Computed properties of WMoPtAl (F-43m)

WMoPtAl was modelled from TaMoNiAl (I-4m2; itself made from TaAl3 by substitution) by replacing Ta by W, then replacing Ni by Pt.

How was it computed?
Our DFT code relaxed the cell in r2SCAN, with our DFT code's soft PAW datasets, plane waves to 500 eV, Gaussian smearing of 0.1 eV. A copy was also relaxed with the hybrid HSE06 (our DFT code) and PBEsol (our DFT code).

Computing times, on virtual CPUs of a shared Intel Xeon server
Method | k-points | One run
r2SCAN (our DFT code) | 12×12×12 | 1.7 min on 1 CPU
PBEsol (our DFT code) | 12×12×12 | 52 s on 1 CPU
r2SCAN (our DFT code, second run) | 12×12×12 | 80 s on 1 CPU
HISS (our DFT code) | 10×10×10 | 3 min on 6 CPUs
HSE06 (our DFT code) | 10×10×10 | 2.8 min on 6 CPUs
RPA@r2SCAN (VASP) | n/a | not given
One run is the wall time to compute the 4-atom cell from scratch, at fixed geometry with those k-points, plus any analysis of its bands, orbitals and charges, which differs between methods. The RPA's time for a cell covers about twenty starts of its program, on the primitive cell and several k-meshes, which count as one run.

HSE06 tends to make a metal's bands too wide and its moments too large, so a GGA is often nearer to measurement. The density of states is a broadened average over interpolated bands, and can be 20% or more from the value at the Fermi level itself.

Where are the atoms?
The crystal is cubic (F-43m). Its primitive cell in JSON:
{"lattice_angstrom": [[-4.4142, 0.0, 0.0], [0.0, 4.4142, 0.0], [2.2071, -2.2071, -3.1213]], "species": ["Al", "Pt", "Mo", "W"], "fractional": [[0.5, 0.5, 0.0], [0.25, 0.75, 0.5], [0.75, 0.25, 0.5], [0.0, 0.0, 0.0]]}

What does the calculation predict?
Property | Method and value
Formation energy (eV/atom) | r2SCAN gives −0.178, HSE06 gives −0.200, PBEsol gives −0.148
Volume per atom (Å³) | r2SCAN gives 15.20, HSE06 gives 15.09, PBEsol gives 15.00
Bulk modulus (GPa) | HSE06 gives 247, PBEsol gives 246
Density of states at E_F (states/eV per atom) | r2SCAN gives 0.71, HSE06 gives 0.58, PBEsol gives 0.77
Shear modulus (GPa) | HSE06 gives 73, PBEsol gives 63

It has no band gap in r2SCAN, and the states at the Fermi level are mainly W d and Pt d. It has none in HISS or HSE06 either. The force field EAM disagrees on the volume per atom, giving 16.50 Å³. The machine-learned potential MACE-MPA-0 disagrees on the shear modulus, giving 41 GPa.

What is known of its stability?
At 0 K, r2SCAN finds no imaginary vibration at the zone centre. The RPA's numerical error is about 5 meV per atom in a crystal with a clear gap and 15 in one without, or at times three times that, so it doesn't resolve smaller differences. In RPA@r2SCAN (VASP), at the r2SCAN geometry, this crystal's formation energy from the elements is −0.139 eV/atom.